Relaxed structures: CaNi2

Films of CaNi2 with (10-10) faces were cut to different thicknesses. Each has the bulk's composition, and bare surfaces. The in-plane lattice was held at the bulk's, and all atoms relaxed.

CaNi2 (P63/mmc), relaxed in r2SCAN:
{"group": "P6_3/mmc", "cell": {"a": 5.023, "c": 8.295}, "sites": [["Ca", "4f", "1/3", "2/3", 0.0644], ["Ni", "2a", 0, 0, 0], ["Ni", "6h", 0.1642, 0.3283, 0.75]]}

The (10-10) surface of CaNi2 (P63/mmc), 4.3 Å film, spin-polarized, relaxed in PBEsol:
12
Lattice="4.9876 0 0 0 8.2344 0 0 0 15.8796" pbc="T T F"
Ca 0 0.269 6.281
Ca 0 3.848 6.281
Ni 2.494 2.059 6.49
Ni 1.2 6.176 7.541
Ni 3.788 6.176 7.541
Ni 2.494 0 7.94
Ni 2.494 4.117 7.94
Ni 1.2 2.059 8.339
Ni 3.788 2.059 8.339
Ni 2.494 6.176 9.389
Ca 0 4.387 9.598
Ca 0 7.965 9.598

The (10-10) surface of CaNi2 (P63/mmc), 4.3 Å film, spin-polarized, relaxed in r2SCAN (doubtful):
12
Lattice="5.0221 0 0 0 8.2973 0 0 0 15.8796" pbc="T T F"
Ca 0 0.235 6.244
Ca 0 3.913 6.244
Ni 2.511 2.074 6.457
Ni 1.205 6.223 7.591
Ni 3.818 6.223 7.591
Ni 2.511 0 7.94
Ni 2.511 4.149 7.94
Ni 1.205 2.074 8.289
Ni 3.818 2.074 8.289
Ni 2.511 6.223 9.423
Ca 0 4.384 9.636
Ca 0 8.062 9.636

The (10-10) surface of CaNi2 (P63/mmc), 8.6 Å film, relaxed in PBEsol:
24
Lattice="4.9876 0 0 0 8.2344 0 0 0 20.199" pbc="T T F"
Ca 0 0.303 6.249
Ca 0 3.814 6.249
Ni 2.494 2.059 6.669
Ni 1.278 6.176 7.398
Ni 3.71 6.176 7.398
Ni 2.494 4.118 7.859
Ni 2.494 8.233 7.859
Ni 1.22 2.059 8.605
Ni 3.768 2.059 8.605
Ca 0 4.631 9.374
Ca 0 7.721 9.374
Ni 2.494 6.176 9.451
Ni 0 2.059 10.748
Ca 2.494 0.514 10.825
Ca 2.494 3.604 10.825
Ni 1.274 6.176 11.594
Ni 3.713 6.176 11.594
Ni 0 0.001 12.34
Ni 0 4.116 12.34
Ni 1.216 2.059 12.801
Ni 3.772 2.059 12.801
Ni 0 6.176 13.53
Ca 2.494 4.42 13.95
Ca 2.494 7.932 13.95

The (10-10) surface of CaNi2 (P63/mmc), 8.6 Å film, relaxed in r2SCAN:
24
Lattice="5.0221 0 0 0 8.2973 0 0 0 20.199" pbc="T T F"
Ca 0 0.293 6.198
Ca 0 3.856 6.198
Ni 2.511 2.074 6.673
Ni 1.301 6.223 7.388
Ni 3.721 6.223 7.388
Ni 2.511 0 7.841
Ni 2.511 4.148 7.841
Ni 1.226 2.074 8.6
Ni 3.796 2.074 8.6
Ca 0 4.664 9.361
Ni 2.511 6.223 9.446
Ca 0 7.782 9.361
Ca 2.511 0.516 10.838
Ni 0 2.074 10.753
Ca 2.511 3.633 10.838
Ni 1.285 6.223 11.599
Ni 3.737 6.223 11.599
Ni 0 0 12.358
Ni 0 4.149 12.358
Ni 1.21 2.074 12.811
Ni 3.812 2.074 12.811
Ni 0 6.223 13.526
Ca 2.511 4.442 14.001
Ca 2.511 8.004 14.001

The (10-10) surface of CaNi2 (P63/mmc), 13.0 Å film, relaxed in PBEsol:
36
Lattice="4.9876 0 0 0 8.2344 0 0 0 24.5184" pbc="T T F"
Ca 0 0.305 6.239
Ca 0 3.812 6.239
Ni 2.494 2.059 6.683
Ni 1.281 6.176 7.391
Ni 3.707 6.176 7.391
Ni 2.494 0 7.868
Ni 2.494 4.117 7.868
Ni 1.217 2.059 8.623
Ni 3.77 2.059 8.623
Ca 0 4.623 9.354
Ca 0 7.728 9.354
Ni 2.494 6.176 9.453
Ca 2.494 0.536 10.807
Ni 0 2.059 10.828
Ca 2.494 3.581 10.807
Ni 1.226 6.176 11.566
Ni 3.761 6.176 11.566
Ni 0 0 12.259
Ni 0 4.117 12.259
Ni 1.226 2.059 12.953
Ni 3.761 2.059 12.953
Ca 2.494 4.654 13.712
Ni 0 6.176 13.69
Ca 2.494 7.698 13.712
Ni 2.494 2.059 15.066
Ca 0 0.506 15.164
Ca 0 3.611 15.164
Ni 1.217 6.176 15.895
Ni 3.77 6.176 15.895
Ni 2.494 0 16.65
Ni 2.494 4.117 16.65
Ni 1.281 2.059 17.127
Ni 3.707 2.059 17.127
Ni 2.494 6.176 17.835
Ca 0 4.422 18.28
Ca 0 7.929 18.28

The (10-10) surface of CaNi2 (P63/mmc), 13.0 Å film, relaxed in r2SCAN:
36
Lattice="5.0221 0 0 0 8.2973 0 0 0 24.5184" pbc="T T F"
Ca 0 0.295 6.171
Ca 0 3.854 6.171
Ni 2.511 2.074 6.672
Ni 1.306 6.223 7.369
Ni 3.716 6.223 7.369
Ni 2.511 0.002 7.835
Ni 2.511 4.146 7.835
Ni 1.223 2.074 8.601
Ni 3.799 2.074 8.601
Ca 0 4.657 9.326
Ca 0 7.789 9.326
Ni 2.511 6.223 9.439
Ca 2.511 0.541 10.797
Ni 0 2.074 10.829
Ca 2.511 3.608 10.797
Ni 1.229 6.223 11.562
Ni 3.793 6.223 11.562
Ni 0 0 12.259
Ni 0 4.149 12.259
Ni 1.229 2.074 12.957
Ni 3.793 2.074 12.957
Ca 2.511 4.689 13.722
Ni 0 6.223 13.689
Ca 2.511 7.757 13.722
Ni 2.511 2.074 15.079
Ca 0 0.508 15.192
Ca 0 3.641 15.192
Ni 1.223 6.223 15.918
Ni 3.799 6.223 15.918
Ni 2.511 4.151 16.683
Ni 2.511 8.295 16.683
Ni 1.306 2.074 17.15
Ni 3.716 2.074 17.15
Ni 2.511 6.223 17.847
Ca 0 4.443 18.347
Ca 0 8.002 18.347
